Relaxed structures: CdHgZnSe3

Films of CdHgZnSe3 with (11-20) faces were cut to different thicknesses. Each has the bulk's composition, and bare surfaces. Indices refer to the conventional cell of the ordered crystal (P3m1). The in-plane lattice was held at the bulk's, and all atoms relaxed.

The (11-20) surface of CdHgZnSe3 (P3m1), 4.2 Å film, relaxed in PBEsol (Quantum ESPRESSO):
12
Lattice="10.3837 0 0 0 7.2701 0 0 0 15.0981" pbc="T T F"
Se 2.349 3.721 6.236
Se 5.885 6.315 6.176
Se 9.536 1.396 6.467
Zn 0.181 3.438 7.213
Cd 3.528 5.837 7.16
Hg 7.077 1.103 7.277
Hg 7.077 4.738 7.821
Cd 3.528 2.202 7.938
Zn 0.181 7.073 7.885
Se 9.536 5.031 8.631
Se 2.349 0.086 8.862
Se 5.885 2.68 8.922

The (11-20) surface of CdHgZnSe3 (P3m1), 6.3 Å film, relaxed in PBEsol (Quantum ESPRESSO):
18
Lattice="10.3837 0 0 0 7.2701 0 0 0 17.1963" pbc="T T F"
Se 6.05 6.033 6.212
Se 2.387 3.611 6.285
Se 9.693 1.309 6.505
Cd 3.553 5.837 6.841
Hg 7.171 0.989 6.905
Zn 0.145 3.489 7.079
Se 2.407 0.104 8.598
Zn 10.323 0.181 8.598
Cd 3.224 2.625 8.598
Se 5.884 2.558 8.598
Hg 6.718 5.104 8.598
Se 9.495 5.056 8.598
Zn 0.145 3.489 10.118
Hg 7.171 0.989 10.291
Cd 3.553 5.837 10.355
Se 9.693 1.309 10.691
Se 2.387 3.611 10.911
Se 6.05 6.033 10.984

The (11-20) surface of CdHgZnSe3 (P3m1), 8.4 Å film, relaxed in PBEsol (Quantum ESPRESSO):
24
Lattice="10.3837 0 0 0 7.2701 0 0 0 19.2944" pbc="T T F"
Se 5.986 6.151 6.11
Se 2.385 3.638 6.205
Se 9.666 1.283 6.549
Cd 3.561 5.807 6.973
Hg 7.153 0.988 7.093
Zn 0.214 3.415 7.171
Hg 6.929 4.889 8.175
Cd 3.341 2.512 8.351
Zn 10.338 0.098 8.548
Se 2.409 0.068 8.71
Se 9.566 4.973 8.68
Se 5.945 2.529 8.79
Se 5.945 6.164 10.504
Se 9.566 1.338 10.615
Se 2.409 3.703 10.584
Zn 10.338 3.733 10.746
Cd 3.341 6.147 10.944
Hg 6.929 1.254 11.119
Zn 0.214 7.05 12.124
Hg 7.153 4.623 12.201
Cd 3.561 2.172 12.321
Se 9.666 4.918 12.746
Se 2.385 0.003 13.09
Se 5.986 2.516 13.185

The (11-20) surface of CdHgZnSe3 (P3m1), 10.5 Å film, relaxed in PBEsol (Quantum ESPRESSO):
30
Lattice="10.3837 0 0 0 7.2701 0 0 0 21.3926" pbc="T T F"
Se 6.047 6.022 6.122
Se 2.376 3.593 6.239
Se 9.717 1.273 6.598
Cd 3.589 5.77 6.88
Hg 7.197 0.904 6.952
Zn 0.204 3.434 7.201
Hg 6.892 4.979 8.382
Cd 3.289 2.529 8.456
Se 2.427 0.05 8.588
Zn 10.356 0.107 8.636
Se 5.927 2.516 8.567
Se 9.565 4.991 8.709
Hg 6.953 1.296 10.696
Se 9.624 1.309 10.696
Se 2.401 3.666 10.696
Zn 10.325 3.722 10.696
Cd 3.41 6.109 10.696
Se 6.04 6.074 10.696
Se 9.565 4.991 12.684
Se 2.427 0.05 12.805
Zn 10.356 0.107 12.756
Se 5.927 2.516 12.825
Cd 3.289 2.529 12.937
Hg 6.892 4.979 13.011
Zn 0.204 3.434 14.192
Hg 7.197 0.904 14.441
Cd 3.589 5.77 14.512
Se 9.717 1.273 14.794
Se 2.376 3.593 15.153
Se 6.047 6.022 15.27
